Trigonal Ti2MoC2Si from first principles

The starting structure is that of Ti3C2Si (P6_3/mmc), with 1/3 of the Ti replaced by Mo in one ordered arrangement.

How was it computed?
The geometry is from r2SCAN (our DFT code, 500 eV cutoff) under symmetry constraints. Values from the hybrid HSE06 (our DFT code) and PBEsol (our DFT code) follow a separate relaxation.

Computing times, on virtual CPUs of a shared AMD EPYC server
Method | k-points | One run
r2SCAN (our DFT code) | 12×12×2 | 75 s on 1 CPU
r2SCAN (VASP) | 12×12×2 | not given
PBEsol (our DFT code) | 12×12×2 | 52 s on 1 CPU
r2SCAN+SOC (our DFT code) | 12×12×2 | 2.9 min on 1 CPU
HSE06 (our DFT code) | 11×11×2 | 89 s on 6 CPUs
HSE03 (our DFT code) | 11×11×2 | 81 s on 6 CPUs
One run is the wall time to compute the 12-atom cell from scratch, at fixed geometry with those k-points, plus any analysis of its bands, orbitals and charges, which differs between methods.

The formation energy's elemental references include diamond-cubic C. HSE06 tends to make a metal's bands too wide and its moments too large, so a GGA is often nearer to measurement. The density of states is a broadened average over interpolated bands, and can be 20% or more from the value at the Fermi level itself.

Where are the atoms?
data_Ti2MoC2Si
_symmetry_space_group_name_H-M 'P3m1'
_symmetry_Int_Tables_number 156
_cell_length_a 3.059
_cell_length_b 3.059
_cell_length_c 17.683
_cell_angle_alpha 90
_cell_angle_beta 90
_cell_angle_gamma 120
loop_
_atom_site_label
_atom_site_fract_x
_atom_site_fract_y
_atom_site_fract_z
C1 0.3333 0.6667 0.4283
C2 0.6667 0.3333 0.9254
C3 0.3333 0.6667 0.0735
C4 0.6667 0.3333 0.573
Si1 0 0 0.7501
Si2 0 0 0.2514
Ti1 0.6667 0.3333 0.365
Ti2 0.3333 0.6667 0.6365
Ti3 0.6667 0.3333 0.1357
Ti4 0 0 0.5009
Mo1 0.3333 0.6667 0.8579
Mo2 0 0 0.0023

What is known of its stability?
At 0 K, PBEsol finds an imaginary vibration in a supercell of 600 atoms, which may only come from too few k-points.

What does the calculation predict?
Property | r2SCAN | HSE06 | PBEsol
Formation energy (eV/atom) | −0.662 | −0.655 | −0.659
Volume per atom (Å³) | 11.94 | 11.74 | 11.70
Bulk modulus (GPa) | n/a | n/a | 220
Density of states within 0.4 eV of E_F (states/eV per atom) | 0.40 | 0.32 | 0.40

It has no band gap in r2SCAN, and the states at the Fermi level are mainly Mo d and Ti d. It has none in HSE06 or HSE03 either.